Relaxed structures: W2GeSi3

In W2GeSi3, every W atom was replaced by Ti or Mo. Each began in the structure of W2GeSi3, and the atoms and the lattice relaxed within its symmetry.

W2GeSi3 (Aem2), relaxed in r2SCAN (VASP):
{"group": "Aem2", "cell": {"a": 9.171, "b": 4.587, "c": 7.893}, "sites": [["Ge", "4c", 0.3754, 0.25, 0.4166], ["Si", "4c", 0.1215, 0.25, 0.5854], ["Si", "4c", 0.125, 0.25, 0.9135], ["Si", "4c", 0.371, 0.25, 0.0873], ["W", "4c", 0.1228, 0.25, 0.248], ["W", "4c", 0.3725, 0.25, 0.7493]]}

W2GeSi3 (Aem2), relaxed in PBEsol (VASP):
{"group": "Aem2", "cell": {"a": 9.135, "b": 4.568, "c": 7.908}, "sites": [["Ge", "4c", 0.3754, 0.25, 0.4169], ["Si", "4c", 0.1215, 0.25, 0.585], ["Si", "4c", 0.125, 0.25, 0.9139], ["Si", "4c", 0.371, 0.25, 0.0869], ["W", "4c", 0.1228, 0.25, 0.2481], ["W", "4c", 0.3725, 0.25, 0.7492]]}

W2GeSi3 (Aem2), relaxed in PBE (SIESTA):
{"group": "Aem2", "cell": {"a": 9.237, "b": 4.619, "c": 7.992}, "sites": [["Ge", "4c", 0.3755, 0.25, 0.4175], ["Si", "4c", 0.1213, 0.25, 0.5845], ["Si", "4c", 0.1251, 0.25, 0.914], ["Si", "4c", 0.3707, 0.25, 0.0871], ["W", "4c", 0.1225, 0.25, 0.2476], ["W", "4c", 0.3722, 0.25, 0.7493]]}

Ti2GeSi3 (Aem2), unstable to distortion according to a learned potential, relaxed in r2SCAN (VASP):
{"group": "Aem2", "cell": {"a": 9.151, "b": 4.577, "c": 8.369}, "sites": [["Ge", "4c", 0.3762, 0.25, 0.4203], ["Si", "4c", 0.1185, 0.25, 0.5764], ["Si", "4c", 0.1259, 0.25, 0.924], ["Si", "4c", 0.3684, 0.25, 0.0812], ["Ti", "4c", 0.1227, 0.25, 0.2501], ["Ti", "4c", 0.3721, 0.25, 0.748]]}

Ti2GeSi3 (Aem2), unstable to distortion according to a learned potential, relaxed in LDA (GPAW):
{"group": "Aem2", "cell": {"a": 9.054, "b": 4.529, "c": 8.262}, "sites": [["Ge", "4c", 0.376, 0.25, 0.418], ["Si", "4c", 0.1196, 0.25, 0.5803], ["Si", "4c", 0.1256, 0.25, 0.9206], ["Si", "4c", 0.3692, 0.25, 0.0829], ["Ti", "4c", 0.1231, 0.25, 0.2502], ["Ti", "4c", 0.3727, 0.25, 0.7478]]}

Ti2GeSi3 (Aem2), unstable to distortion according to a learned potential, relaxed in PBEsol (VASP):
{"group": "Aem2", "cell": {"a": 9.119, "b": 4.561, "c": 8.329}, "sites": [["Ge", "4c", 0.376, 0.25, 0.4185], ["Si", "4c", 0.1191, 0.25, 0.5796], ["Si", "4c", 0.1256, 0.25, 0.9211], ["Si", "4c", 0.3688, 0.25, 0.0831], ["Ti", "4c", 0.1228, 0.25, 0.2501], ["Ti", "4c", 0.3723, 0.25, 0.7476]]}

Ti2GeSi3 (Aem2), unstable to distortion according to a learned potential, relaxed in PBE (SIESTA):
{"group": "Aem2", "cell": {"a": 9.216, "b": 4.61, "c": 8.449}, "sites": [["Ge", "4c", 0.3765, 0.25, 0.4194], ["Si", "4c", 0.1183, 0.25, 0.5774], ["Si", "4c", 0.1261, 0.25, 0.923], ["Si", "4c", 0.3679, 0.25, 0.083], ["Ti", "4c", 0.1223, 0.25, 0.25], ["Ti", "4c", 0.3718, 0.25, 0.7472]]}

Mo2GeSi3 (Aem2), relaxed in LDA (GPAW):
{"group": "Aem2", "cell": {"a": 9.059, "b": 4.529, "c": 7.865}, "sites": [["Ge", "4c", 0.3753, 0.25, 0.4159], ["Mo", "4c", 0.1231, 0.25, 0.2484], ["Mo", "4c", 0.3729, 0.25, 0.7491], ["Si", "4c", 0.1217, 0.25, 0.586], ["Si", "4c", 0.125, 0.25, 0.9133], ["Si", "4c", 0.3712, 0.25, 0.0873]]}

Mo2GeSi3 (Aem2), relaxed in PBEsol (VASP):
{"group": "Aem2", "cell": {"a": 9.111, "b": 4.555, "c": 7.915}, "sites": [["Ge", "4c", 0.3753, 0.25, 0.4162], ["Mo", "4c", 0.1229, 0.25, 0.2482], ["Mo", "4c", 0.3726, 0.25, 0.7489], ["Si", "4c", 0.1214, 0.25, 0.5859], ["Si", "4c", 0.1249, 0.25, 0.9133], ["Si", "4c", 0.3708, 0.25, 0.0875]]}

Mo2GeSi3 (Aem2), relaxed in PBE (SIESTA):
{"group": "Aem2", "cell": {"a": 9.208, "b": 4.604, "c": 7.997}, "sites": [["Ge", "4c", 0.3753, 0.25, 0.4167], ["Mo", "4c", 0.1226, 0.25, 0.2479], ["Mo", "4c", 0.3724, 0.25, 0.7489], ["Si", "4c", 0.1211, 0.25, 0.5856], ["Si", "4c", 0.125, 0.25, 0.9134], ["Si", "4c", 0.3705, 0.25, 0.0876]]}

Ti2GeSi3 (Aem2), held on the lattice of W2GeSi3, relaxed in r2SCAN (VASP):
{"group": "Aem2", "cell": {"a": 9.171, "b": 4.587, "c": 7.893}, "sites": [["Ge", "4c", 0.3765, 0.25, 0.4168], ["Si", "4c", 0.1191, 0.25, 0.583], ["Si", "4c", 0.1252, 0.25, 0.9192], ["Si", "4c", 0.3688, 0.25, 0.0822], ["Ti", "4c", 0.1239, 0.25, 0.2509], ["Ti", "4c", 0.3727, 0.25, 0.7479]]}

Ti2GeSi3 (Aem2), held on the lattice of W2GeSi3, relaxed in LDA (GPAW):
{"group": "Aem2", "cell": {"a": 9.087, "b": 4.544, "c": 7.865}, "sites": [["Ge", "4c", 0.3762, 0.25, 0.416], ["Si", "4c", 0.1198, 0.25, 0.5839], ["Si", "4c", 0.1253, 0.25, 0.9181], ["Si", "4c", 0.3694, 0.25, 0.0831], ["Ti", "4c", 0.1239, 0.25, 0.2509], ["Ti", "4c", 0.3731, 0.25, 0.7479]]}

Ti2GeSi3 (Aem2), held on the lattice of W2GeSi3, relaxed in PBEsol (VASP):
{"group": "Aem2", "cell": {"a": 9.135, "b": 4.568, "c": 7.908}, "sites": [["Ge", "4c", 0.3761, 0.25, 0.4164], ["Si", "4c", 0.1196, 0.25, 0.5835], ["Si", "4c", 0.1251, 0.25, 0.9184], ["Si", "4c", 0.3691, 0.25, 0.0831], ["Ti", "4c", 0.1236, 0.25, 0.2507], ["Ti", "4c", 0.3728, 0.25, 0.7479]]}

Ti2GeSi3 (Aem2), held on the lattice of W2GeSi3, relaxed in PBE (SIESTA):
{"group": "Aem2", "cell": {"a": 9.237, "b": 4.619, "c": 7.992}, "sites": [["Ge", "4c", 0.3765, 0.25, 0.4167], ["Si", "4c", 0.1191, 0.25, 0.5827], ["Si", "4c", 0.1255, 0.25, 0.9193], ["Si", "4c", 0.3685, 0.25, 0.0828], ["Ti", "4c", 0.1234, 0.25, 0.2509], ["Ti", "4c", 0.3726, 0.25, 0.7476]]}
